Relaxed structures: SiGe

One point defect at a time was put into SiGe: Si vacancy (next to 3 Ge and 1 Si); Ge vacancy (next to 2 Ge and 2 Si); Li interstitial. The perfect cell has 32 atoms. Its lattice was held, and the atoms relaxed.

SiGe (P-1), relaxed in PBEsol (GPAW):
{"group": "P-1", "cell": {"a": 3.933, "b": 6.796, "c": 6.809, "alpha": 99.64, "beta": 106.79, "gamma": 90.0}, "sites": [["Ge", "2i", 0.2168, 0.4025, 0.4333], ["Ge", "2i", 0.4669, 0.1589, 0.9337], ["Si", "2i", 0.0293, 0.3463, 0.0587], ["Si", "2i", 0.2791, 0.0899, 0.5584]]}

A neutral Si vacancy (next to 3 Ge and 1 Si) in SiGe (P-1), 32-atom cell, relaxed in PBEsol (GPAW):
31
Lattice="5.3315 -1.9667 6.6898 6.5183 5.9001 -0.0015 -7.705 1.9667 6.6929" pbc="T T T"
Si 3.473 3.913 0.635
Si -0.022 -0.05 2.242
Ge 2.367 0.008 2.655
Ge 2.111 3.923 2.723
Ge 2.998 5.876 3.947
Ge 2.993 1.992 3.97
Si 5.389 5.832 4.344
Si 5.381 1.974 4.354
Ge -0.52 2.104 5.307
Ge -0.538 5.743 5.338
Ge 5.964 0.054 5.725
Ge 5.929 3.89 5.758
Si 1.811 5.903 6.036
Si 1.811 1.962 6.053
Si 8.334 3.915 6.081
Si -4.155 1.985 7.237
Si 2.365 -0.003 7.282
Si 2.367 3.939 7.264
Ge -1.749 2.011 7.556
Ge -1.784 5.846 7.59
Ge 4.715 0.151 7.972
Ge 4.697 3.803 8.003
Si -1.208 0.071 8.972
Si -1.2 3.926 8.961
Ge 1.189 3.906 9.35
Ge 1.183 0.026 9.373
Si 4.776 1.965 9.979
Ge 2.078 1.976 10.6
Ge 1.812 5.892 10.662
Si 4.202 5.949 11.074
Si 0.707 1.987 12.681

A neutral Ge vacancy (next to 2 Ge and 2 Si) in SiGe (P-1), 32-atom cell, relaxed in PBEsol (GPAW):
31
Lattice="5.3315 -1.9667 6.6898 6.5183 5.9001 -0.0015 -7.705 1.9667 6.6929" pbc="T T T"
Si 3.513 3.899 0.596
Si -0.036 0.019 2.337
Ge 2.347 -0.046 2.666
Ge 2.256 3.98 2.704
Ge 2.997 1.969 3.973
Ge 2.957 6.06 3.958
Si 5.387 1.948 4.364
Si 5.337 5.913 4.398
Si -1.566 3.913 4.472
Ge 6.124 0 5.592
Ge -0.615 2.002 5.64
Ge 5.96 3.921 5.634
Ge -0.637 5.856 5.622
Si 1.802 1.988 6.053
Si 8.34 3.925 6.085
Si 1.76 5.887 6.07
Si -4.187 1.984 7.237
Si 2.367 0.027 7.275
Si 2.344 3.928 7.303
Ge 4.767 0.028 7.723
Ge -1.834 1.926 7.777
Ge 4.728 3.928 7.775
Ge -1.812 5.91 7.793
Si -1.133 0.008 9.035
Si -1.176 3.899 9.007
Si 5.134 1.969 9.131
Ge 1.263 0.398 9.443
Ge 1.214 3.572 9.445
Ge 1.812 5.753 10.655
Si 4.198 5.896 11.068
Si 0.906 1.977 12.576

A neutral Li interstitial in SiGe (P-1), 32-atom cell, relaxed in PBEsol (GPAW):
33
Lattice="5.3315 -1.9667 6.6898 6.5183 5.9001 -0.0015 -7.705 1.9667 6.6929" pbc="T T T"
Si 3.55 3.884 0.63
Si -0.037 -0.001 2.312
Ge 2.388 0 2.606
Ge 2.322 3.916 2.687
Ge 3.002 1.974 4.004
Ge 2.918 5.898 3.979
Si 5.371 1.961 4.37
Si -1.153 3.942 4.371
Si 5.274 5.905 4.352
Li 1.217 0 4.805
Ge 5.955 0.003 5.629
Ge -0.566 1.979 5.629
Ge 5.942 3.929 5.628
Ge -0.575 5.905 5.629
Si 1.824 2.026 6.141
Si 8.333 3.873 6.137
Si 1.781 5.9 6.086
Si -4.135 1.968 7.228
Si 2.352 -0.005 7.309
Si 2.363 3.979 7.324
Ge 4.713 0 7.751
Ge -1.796 1.962 7.76
Ge 4.721 3.938 7.765
Ge -1.797 5.89 7.763
Si -1.222 0.002 9.016
Si 5.29 1.961 9.006
Si -1.212 3.928 9.011
Ge 1.142 0.018 9.381
Ge 1.152 3.929 9.393
Ge 1.812 1.968 10.691
Ge 1.811 5.891 10.693
Si 4.179 5.909 11.07
Si 0.609 1.969 12.764
